Monoclinic Zr4Te5S3 from first principles

Zr4Te5S3 was modelled from HfS2 (P-3m1) by replacing 62.5% of the S by Te in an ordered pattern, then replacing Hf by Zr.

Our DFT code relaxed the cell in r2SCAN+D3(BJ), with our DFT code's soft PAW datasets, plane waves to 500 eV, Gaussian smearing of 0.1 eV. That geometry also served for TM (VASP) and LDA (Quantum ESPRESSO). A copy was also relaxed with rVV10 (our DFT code).

Computing times, on virtual CPUs of a shared AMD EPYC server
Method | k-points | One run
r2SCAN+D3(BJ) (our DFT code) | 5×5×5 | 3.3 min on 2 CPUs
r2SCAN+D3(BJ) (VASP) | 5×5×5 | not given
rVV10 (our DFT code) | 5×5×5 | 3.5 min on 1 CPU
LDA (Quantum ESPRESSO) | 5×5×5 | not given
r2SCAN+rVV10 (VASP) | 5×5×5 | not given
TM (VASP) | 5×5×5 | not given
One run is the wall time to compute the 12-atom cell from scratch, at fixed geometry with those k-points, plus any analysis of its bands, orbitals and charges, which differs between methods.

The formation energy's elemental references include the S8 molecule. TM is Tao and Mo's meta-GGA, which comes from an expansion of the density matrix. The density of states is a broadened average over interpolated bands, and can be 20% or more from the value at the Fermi level itself. A review of the runs doubts the density of states, as the average over energy may be far from the value at the Fermi level itself, and can even change the other way.

{"space_group": "Cm (No. 8)", "abc_angstrom": [13.344, 7.695, 6.636], "angles": [90, 92.58, 90], "sites": [["Te", "4b", 0.0905, 0.2497, 0.2781], ["Te", "2a", 0.8386, 0, 0.2629], ["S", "2a", 0.3382, 0, 0.1933], ["Te", "4b", 0.4117, 0.2497, 0.7179], ["S", "2a", 0.6619, 0, 0.7967], ["S", "2a", 0.16, 0, 0.7873], ["Zr", "2a", 0.0025, 0, 0.9927], ["Zr", "2a", 0.5003, 0, 0.0011], ["Zr", "4b", 0.247, 0.2435, 0.987]]}

Formation energy (eV/atom): r2SCAN+D3(BJ) gives −1.348, rVV10 gives −1.146
Volume per atom (Å³): r2SCAN+D3(BJ) gives 28.36, rVV10 gives 28.81
Density of states within 0.4 eV of E_F (states/eV per atom): r2SCAN+D3(BJ) gives 0.18, rVV10 gives 0.26, TM gives 0.22, LDA gives 0.25

It has no band gap in r2SCAN+D3(BJ), and the states at the Fermi level are mainly Zr d and Te p.